Relaxed structures: Sc2V2Ge2N

In Sc2V2Ge2N, one Ge atom in 10 was replaced by Ga or Sn. All runs used one cell of 35 atoms, in which the atoms and the lattice relaxed.

Sc2V2Ge2N (I4/mmm), relaxed in PBEsol:
{"group": "I4/mmm", "cell": {"a": 3.878, "c": 13.844}, "sites": [["Ge", "4e", 0, 0, 0.3671], ["N", "2a", 0, 0, 0], ["Sc", "4e", 0, 0, 0.164], ["V", "4c", 0, 0.5, 0]]}

Sc2V2Ge2N (I4/mmm), relaxed in HSE06 (doubtful: the cell's symmetry or starting geometry may have kept it from a lower structure):
{"group": "I4/mmm", "cell": {"a": 3.892, "c": 13.906}, "sites": [["Ge", "4e", 0, 0, 0.3678], ["N", "2a", 0, 0, 0], ["Sc", "4e", 0, 0, 0.1634], ["V", "4c", 0, 0.5, 0]]}

Sc2V2Ge2N (I4/mmm), relaxed in HISS (doubtful: the cells may be in different spin or electronic states, so their differences needn't come from the stated change):
{"group": "I4/mmm", "cell": {"a": 3.924, "c": 13.887}, "sites": [["Ge", "4e", 0, 0, 0.3682], ["N", "2a", 0, 0, 0], ["Sc", "4e", 0, 0, 0.1626], ["V", "4c", 0, 0.5, 0]]}

Ga substituting for Ge in Sc2V2Ge2N (I4/mmm), 1 in 10, relaxed in r2SCAN (doubtful: the cells may differ in a second way, such as a distortion that only some of them made, so their differences needn't come from the stated change):
{"group": "I4", "cell": {"a": 8.733, "c": 13.994}, "sites": [["Ga", "2a", 0, 0, 0.0316], ["Ge", "2a", 0, 0, 0.768], ["Ge", "8c", 0.1008, 0.7003, 0.2661], ["Ge", "8c", 0.1026, 0.7002, 0.534], ["N", "2a", 0, 0, 0.4003], ["N", "8c", 0.1014, 0.7005, 0.8998], ["Sc", "2a", 0, 0, 0.2379], ["Sc", "2a", 0, 0, 0.564], ["Sc", "8c", 0.0997, 0.6998, 0.7365], ["Sc", "8c", 0.1001, 0.6979, 0.0634], ["V", "4b", 0, 0.5, 0.4003], ["V", "8c", 0.0862, 0.2064, 0.4004], ["V", "8c", 0.1013, 0.2043, 0.8993]]}

Ga substituting for Ge in Sc2V2Ge2N (I4/mmm), 1 in 10, relaxed in PBEsol:
{"group": "I4", "cell": {"a": 8.677, "c": 13.852}, "sites": [["Ga", "2a", 0, 0, 0.2327], ["Ge", "2a", 0, 0, 0.9674], ["Ge", "8c", 0.0998, 0.7003, 0.4672], ["Ge", "8c", 0.1017, 0.7, 0.7328], ["N", "2a", 0, 0, 0.6005], ["N", "8c", 0.0997, 0.7004, 0.1], ["Sc", "2a", 0, 0, 0.4381], ["Sc", "2a", 0, 0, 0.7638], ["Sc", "8c", 0.0998, 0.6999, 0.9362], ["Sc", "8c", 0.1003, 0.698, 0.2637], ["V", "4b", 0, 0.5, 0.1002], ["V", "8c", 0.0978, 0.2014, 0.6003], ["V", "8c", 0.1012, 0.2018, 0.0992]]}

Ga substituting for Ge in Sc2V2Ge2N (I4/mmm), 1 in 10, relaxed in HSE06 (doubtful: the cells may differ in a second way, such as a distortion that only some of them made, so their differences needn't come from the stated change):
{"group": "I4", "cell": {"a": 8.693, "c": 13.981}, "sites": [["Ga", "2a", 0, 0, 0.0288], ["Ge", "2a", 0, 0, 0.7706], ["Ge", "8c", 0.1006, 0.6994, 0.2657], ["Ge", "8c", 0.1027, 0.6997, 0.5346], ["N", "2a", 0, 0, 0.3999], ["N", "8c", 0.1054, 0.7007, 0.8999], ["Sc", "2a", 0, 0, 0.2374], ["Sc", "2a", 0, 0, 0.5647], ["Sc", "8c", 0.1004, 0.7014, 0.7365], ["Sc", "8c", 0.1007, 0.6987, 0.0635], ["V", "4b", 0, 0.5, 0.4004], ["V", "8c", 0.0781, 0.2096, 0.4004], ["V", "8c", 0.0986, 0.2089, 0.899]]}

Ga substituting for Ge in Sc2V2Ge2N (I4/mmm), 1 in 10, relaxed in HISS (doubtful: the cells may be in different spin or electronic states, so their differences needn't come from the stated change):
{"group": "I4", "cell": {"a": 8.773, "c": 13.915}, "sites": [["Ga", "2a", 0, 0, 0.2326], ["Ge", "2a", 0, 0, 0.9678], ["Ge", "8c", 0.0998, 0.6999, 0.4691], ["Ge", "8c", 0.1013, 0.6994, 0.7311], ["N", "2a", 0, 0, 0.6008], ["N", "8c", 0.0998, 0.7005, 0.1], ["Sc", "2a", 0, 0, 0.4393], ["Sc", "2a", 0, 0, 0.7619], ["Sc", "8c", 0.1, 0.6994, 0.9373], ["Sc", "8c", 0.1005, 0.6979, 0.2625], ["V", "4b", 0, 0.5, 0.1], ["V", "8c", 0.0994, 0.2003, 0.0993], ["V", "8c", 0.1, 0.2006, 0.6001]]}

Sn substituting for Ge in Sc2V2Ge2N (I4/mmm), 1 in 10, relaxed in r2SCAN (doubtful: the cells may differ in a second way, such as a distortion that only some of them made, so their differences needn't come from the stated change):
{"group": "I4", "cell": {"a": 8.77, "c": 14.088}, "sites": [["Ge", "2a", 0, 0, 0.7687], ["Ge", "8c", 0.0967, 0.6997, 0.2629], ["Ge", "8c", 0.0999, 0.702, 0.5364], ["N", "2a", 0, 0, 0.4015], ["N", "8c", 0.0995, 0.7036, 0.8998], ["Sc", "2a", 0, 0, 0.2393], ["Sc", "2a", 0, 0, 0.566], ["Sc", "8c", 0.0986, 0.7048, 0.7381], ["Sc", "8c", 0.1009, 0.6933, 0.062], ["Sn", "2a", 0, 0, 0.0319], ["V", "4b", 0, 0.5, 0.3994], ["V", "8c", 0.0765, 0.2096, 0.3999], ["V", "8c", 0.1191, 0.2332, 0.8993]]}

Sn substituting for Ge in Sc2V2Ge2N (I4/mmm), 1 in 10, relaxed in PBEsol:
{"group": "I4", "cell": {"a": 8.703, "c": 13.912}, "sites": [["Ge", "2a", 0, 0, 0.767], ["Ge", "8c", 0.0999, 0.7, 0.267], ["Ge", "8c", 0.1035, 0.7014, 0.532], ["N", "2a", 0, 0, 0.4029], ["N", "8c", 0.0994, 0.7001, 0.8994], ["Sc", "2a", 0, 0, 0.2434], ["Sc", "2a", 0, 0, 0.5641], ["Sc", "8c", 0.0997, 0.7, 0.7357], ["Sc", "8c", 0.1021, 0.6893, 0.0636], ["Sn", "2a", 0, 0, 0.0401], ["V", "4b", 0, 0.5, 0.3993], ["V", "8c", 0.0952, 0.2029, 0.4001], ["V", "8c", 0.1028, 0.2042, 0.8983]]}
